Relaxed structures: Ti

A uniaxial stress strained pure Ti along [0001]. Positive strain is tensile. The atoms and the rest of the lattice relaxed, so that the only stress is the imposed one.

Ti (P6/mmm), relaxed in rMS-RPBEl (VASP):
{"group": "P6/mmm", "cell": {"a": 4.585, "c": 2.834}, "sites": [["Ti", "1a", 0, 0, 0], ["Ti", "2d", "1/3", "2/3", 0.5]]}

Ti (P6/mmm), relaxed in TPSS (VASP):
{"group": "P6/mmm", "cell": {"a": 4.538, "c": 2.805}, "sites": [["Ti", "1a", 0, 0, 0], ["Ti", "2d", "1/3", "2/3", 0.5]]}

Ti (P6/mmm), relaxed in HSE06 (our DFT code):
{"group": "P6/mmm", "cell": {"a": 4.565, "c": 2.814}, "sites": [["Ti", "1a", 0, 0, 0], ["Ti", "2d", "1/3", "2/3", 0.5]]}

Ti (P6/mmm), relaxed in HSE12s (our DFT code):
{"group": "P6/mmm", "cell": {"a": 4.568, "c": 2.809}, "sites": [["Ti", "1a", 0, 0, 0], ["Ti", "2d", "1/3", "2/3", 0.5]]}

Ti (P6/mmm), -0.5% uniaxial strain along [0001], relaxed in r2SCAN (our DFT code):
{"group": "P6/mmm", "cell": {"a": 4.572, "c": 2.81}, "sites": [["Ti", "1a", 0, 0, 0], ["Ti", "2d", "1/3", "2/3", 0.5]]}

Ti (P6/mmm), -0.5% uniaxial strain along [0001], relaxed in PBEsol (our DFT code):
{"group": "P6/mmm", "cell": {"a": 4.52, "c": 2.785}, "sites": [["Ti", "1a", 0, 0, 0], ["Ti", "2d", "1/3", "2/3", 0.5]]}

Ti (P6/mmm), -0.5% uniaxial strain along [0001], relaxed in rMS-RPBEl (VASP):
{"group": "P6/mmm", "cell": {"a": 4.588, "c": 2.82}, "sites": [["Ti", "1a", 0, 0, 0], ["Ti", "2d", "1/3", "2/3", 0.5]]}

Ti (P6/mmm), -0.5% uniaxial strain along [0001], relaxed in TPSS (VASP):
{"group": "P6/mmm", "cell": {"a": 4.542, "c": 2.791}, "sites": [["Ti", "1a", 0, 0, 0], ["Ti", "2d", "1/3", "2/3", 0.5]]}

Ti (P6/mmm), -0.5% uniaxial strain along [0001], relaxed in HSE06 (our DFT code):
{"group": "P6/mmm", "cell": {"a": 4.568, "c": 2.8}, "sites": [["Ti", "1a", 0, 0, 0], ["Ti", "2d", "1/3", "2/3", 0.5]]}

Ti (P6/mmm), -0.5% uniaxial strain along [0001], relaxed in HSE12s (our DFT code):
{"group": "P6/mmm", "cell": {"a": 4.571, "c": 2.795}, "sites": [["Ti", "1a", 0, 0, 0], ["Ti", "2d", "1/3", "2/3", 0.5]]}

Ti (P6/mmm), +0.5% uniaxial strain along [0001], relaxed in r2SCAN (our DFT code):
{"group": "P6/mmm", "cell": {"a": 4.564, "c": 2.838}, "sites": [["Ti", "1a", 0, 0, 0], ["Ti", "2d", "1/3", "2/3", 0.5]]}

Ti (P6/mmm), +0.5% uniaxial strain along [0001], relaxed in PBEsol (our DFT code):
{"group": "P6/mmm", "cell": {"a": 4.511, "c": 2.813}, "sites": [["Ti", "1a", 0, 0, 0], ["Ti", "2d", "1/3", "2/3", 0.5]]}

Ti (P6/mmm), +0.5% uniaxial strain along [0001], relaxed in rMS-RPBEl (VASP):
{"group": "P6/mmm", "cell": {"a": 4.581, "c": 2.848}, "sites": [["Ti", "1a", 0, 0, 0], ["Ti", "2d", "1/3", "2/3", 0.5]]}

Ti (P6/mmm), +0.5% uniaxial strain along [0001], relaxed in TPSS (VASP):
{"group": "P6/mmm", "cell": {"a": 4.534, "c": 2.819}, "sites": [["Ti", "1a", 0, 0, 0], ["Ti", "2d", "1/3", "2/3", 0.5]]}

Ti (P6/mmm), +0.5% uniaxial strain along [0001], relaxed in HSE06 (our DFT code):
{"group": "P6/mmm", "cell": {"a": 4.562, "c": 2.828}, "sites": [["Ti", "1a", 0, 0, 0], ["Ti", "2d", "1/3", "2/3", 0.5]]}

Ti (P6/mmm), +0.5% uniaxial strain along [0001], relaxed in HSE12s (our DFT code):
{"group": "P6/mmm", "cell": {"a": 4.565, "c": 2.823}, "sites": [["Ti", "1a", 0, 0, 0], ["Ti", "2d", "1/3", "2/3", 0.5]]}

Ti (P6/mmm), +1% uniaxial strain along [0001], relaxed in r2SCAN (our DFT code):
{"group": "P6/mmm", "cell": {"a": 4.56, "c": 2.852}, "sites": [["Ti", "1a", 0, 0, 0], ["Ti", "2d", "1/3", "2/3", 0.5]]}

Ti (P6/mmm), +1% uniaxial strain along [0001], relaxed in PBEsol (our DFT code):
{"group": "P6/mmm", "cell": {"a": 4.507, "c": 2.827}, "sites": [["Ti", "1a", 0, 0, 0], ["Ti", "2d", "1/3", "2/3", 0.5]]}

Ti (P6/mmm), +1% uniaxial strain along [0001], relaxed in rMS-RPBEl (VASP):
{"group": "P6/mmm", "cell": {"a": 4.578, "c": 2.862}, "sites": [["Ti", "1a", 0, 0, 0], ["Ti", "2d", "1/3", "2/3", 0.5]]}

Ti (P6/mmm), +1% uniaxial strain along [0001], relaxed in TPSS (VASP):
{"group": "P6/mmm", "cell": {"a": 4.53, "c": 2.833}, "sites": [["Ti", "1a", 0, 0, 0], ["Ti", "2d", "1/3", "2/3", 0.5]]}

Ti (P6/mmm), +1% uniaxial strain along [0001], relaxed in HSE06 (our DFT code):
{"group": "P6/mmm", "cell": {"a": 4.559, "c": 2.842}, "sites": [["Ti", "1a", 0, 0, 0], ["Ti", "2d", "1/3", "2/3", 0.5]]}

Ti (P6/mmm), +1% uniaxial strain along [0001], relaxed in HSE12s (our DFT code):
{"group": "P6/mmm", "cell": {"a": 4.562, "c": 2.837}, "sites": [["Ti", "1a", 0, 0, 0], ["Ti", "2d", "1/3", "2/3", 0.5]]}

Ti (P6/mmm), +1% uniaxial strain along [0001], other dimensions held, relaxed in r2SCAN (our DFT code):
{"group": "P6/mmm", "cell": {"a": 4.568, "c": 2.852}, "sites": [["Ti", "1a", 0, 0, 0], ["Ti", "2d", "1/3", "2/3", 0.5]]}

Ti (P6/mmm), +1% uniaxial strain along [0001], other dimensions held, relaxed in PBEsol (our DFT code):
{"group": "P6/mmm", "cell": {"a": 4.515, "c": 2.827}, "sites": [["Ti", "1a", 0, 0, 0], ["Ti", "2d", "1/3", "2/3", 0.5]]}

Ti (P6/mmm), +1% uniaxial strain along [0001], other dimensions held, relaxed in rMS-RPBEl (VASP):
{"group": "P6/mmm", "cell": {"a": 4.585, "c": 2.862}, "sites": [["Ti", "1a", 0, 0, 0], ["Ti", "2d", "1/3", "2/3", 0.5]]}

Ti (P6/mmm), +1% uniaxial strain along [0001], other dimensions held, relaxed in TPSS (VASP):
{"group": "P6/mmm", "cell": {"a": 4.538, "c": 2.833}, "sites": [["Ti", "1a", 0, 0, 0], ["Ti", "2d", "1/3", "2/3", 0.5]]}

Ti (P6/mmm), +1% uniaxial strain along [0001], other dimensions held, relaxed in HSE06 (our DFT code):
{"group": "P6/mmm", "cell": {"a": 4.565, "c": 2.842}, "sites": [["Ti", "1a", 0, 0, 0], ["Ti", "2d", "1/3", "2/3", 0.5]]}

Ti (P6/mmm), +1% uniaxial strain along [0001], other dimensions held, relaxed in HSE12s (our DFT code):
{"group": "P6/mmm", "cell": {"a": 4.568, "c": 2.837}, "sites": [["Ti", "1a", 0, 0, 0], ["Ti", "2d", "1/3", "2/3", 0.5]]}
